Relaxed structures: B2PAs

Shear strain was applied to B2PAs between [100] and [001]. The strain is the decrease of the right angle between them, in hundredths of a radian. Indices refer to the conventional cell of the ordered crystal (P-4m2). On the cubic axes of the simpler crystal in which P and As aren't told apart, [001] is of the type <100> and [100] is of the type <110>. Only the atoms relaxed in the strained cells.

B2PAs (P-4m2), relaxed in r2SCAN (VASP):
{"group": "P-4m2", "cell": {"a": 3.292, "c": 4.662}, "sites": [["As", "1a", 0, 0, 0], ["B", "2g", 0, 0.5, 0.2629], ["P", "1c", 0.5, 0.5, 0.5]]}

B2PAs (P-4m2), +1.5% shear strain between [100] and [001], relaxed in r2SCAN (VASP):
{"group": "Pm", "cell": {"a": 3.292, "b": 3.292, "c": 4.662, "beta": 90.86}, "sites": [["As", "1a", 0.9985, 0, 0], ["B", "1a", 0.5005, 0, 0.2629], ["B", "1b", 0.0012, 0.5, 0.7372], ["P", "1b", 0.4998, 0.5, 0.5]]}

B2PAs (P-4m2), +1.5% shear strain between [100] and [001], relaxed in PBEsol (GPAW):
{"group": "Pm", "cell": {"a": 3.285, "b": 3.285, "c": 4.65, "beta": 90.86}, "sites": [["As", "1a", 0.9983, 0, 0], ["B", "1a", 0.5006, 0, 0.2632], ["B", "1b", 0.0014, 0.5, 0.7369], ["P", "1b", 0.4996, 0.5, 0.5]]}

B2PAs (P-4m2), +3% shear strain between [100] and [001], relaxed in r2SCAN (VASP):
{"group": "Pm", "cell": {"a": 3.293, "b": 3.292, "c": 4.662, "beta": 91.72}, "sites": [["As", "1a", 0.997, 0, 0.9999], ["B", "1a", 0.5011, 0, 0.263], ["B", "1b", 0.0024, 0.5, 0.7372], ["P", "1b", 0.4996, 0.5, 0.4999]]}

B2PAs (P-4m2), +3% shear strain between [100] and [001], relaxed in PBEsol (GPAW):
{"group": "Pm", "cell": {"a": 3.285, "b": 3.285, "c": 4.651, "beta": 91.72}, "sites": [["As", "1a", 0.9967, 0, 0.9999], ["B", "1a", 0.5013, 0, 0.2632], ["B", "1b", 0.0028, 0.5, 0.7369], ["P", "1b", 0.4993, 0.5, 0.4999]]}

B2PAs (P-4m2), +4.5% shear strain between [100] and [001], relaxed in r2SCAN (VASP):
{"group": "Pm", "cell": {"a": 3.293, "b": 3.292, "c": 4.663, "beta": 92.58}, "sites": [["As", "1a", 0.9955, 0, 0.9997], ["B", "1a", 0.5016, 0, 0.2631], ["B", "1b", 0.0035, 0.5, 0.7374], ["P", "1b", 0.4994, 0.5, 0.4998]]}

B2PAs (P-4m2), +4.5% shear strain between [100] and [001], relaxed in PBEsol (GPAW):
{"group": "Pm", "cell": {"a": 3.286, "b": 3.285, "c": 4.651, "beta": 92.58}, "sites": [["As", "1a", 0.995, 0, 0.9997], ["B", "1a", 0.5019, 0, 0.2634], ["B", "1b", 0.0042, 0.5, 0.7371], ["P", "1b", 0.499, 0.5, 0.4998]]}
